Computed properties of Pb3In2O5F2 (I4/mmm)

Pb3In2O5F2 was derived from Ba3In2O5Cl2 (I4/mmm) by replacing Cl by F, then replacing Ba by Pb.

We optimised the atoms and lattice with plane-wave PBEsol, keeping the symmetry. We then ran the hybrid HSE03 on the result. For comparison we relaxed it with the machine-learned potential SevenNet-l3i5.

Computing times, on virtual CPUs of a shared Intel Xeon (Granite Rapids) server
Method | k-points | One run
PBEsol | 8×8×8 | 38 s on 1 CPU
r2SCAN | 8×8×8 | 3.2 min on 1 CPU
HSE03 | 5×5×5 | 4.7 min on 2 CPUs
SevenNet-l3i5 | n/a | under 1 s on 1 CPU
One run is the wall time to compute the 12-atom cell from scratch, at fixed geometry with those k-points, plus any analysis of its bands, orbitals and charges, which differs between methods.

A machine-learned potential finds that this structure, once disturbed, distorts and gains at least 78 meV per atom. The HSE03 k-mesh misses a band edge, which was reached by a step of 0.60 eV along the PBEsol bands. Spin-orbit coupling is left out of the properties listed below, though the crystal holds Pb.

data_Pb3In2O5F2
_symmetry_space_group_name_H-M 'I4/mmm'
_symmetry_Int_Tables_number 139
_cell_length_a 4.16
_cell_length_b 4.16
_cell_length_c 21.623
_cell_angle_alpha 90
_cell_angle_beta 90
_cell_angle_gamma 90
loop_
_atom_site_label
_atom_site_fract_x
_atom_site_fract_y
_atom_site_fract_z
O1 0 0.5 0.108
O2 0 0 0
F1 0 0 0.2016
In1 0 0 0.0968
Pb1 0 0 0.3256
Pb2 0 0 0.5

Property | Method and value
Band gap (eV) | PBEsol gives 1.87, HSE03 gives 2.86
Formation energy (eV/atom) | PBEsol gives −1.521, SevenNet-l3i5 gives −1.525
Volume per atom (Å³) | PBEsol gives 15.59, SevenNet-l3i5 gives 16.46
Harmonic-mean electron mass (m_e) | PBEsol gives 0.482
Harmonic-mean hole mass (m_e) | PBEsol gives 0.76

In PBEsol the gap is indirect; the valence edge is mainly O p; the conduction edge is mainly Pb p.

At 0 K, SevenNet-l3i5 finds it unstable, with imaginary vibration at the zone centre (down to 150i cm⁻¹).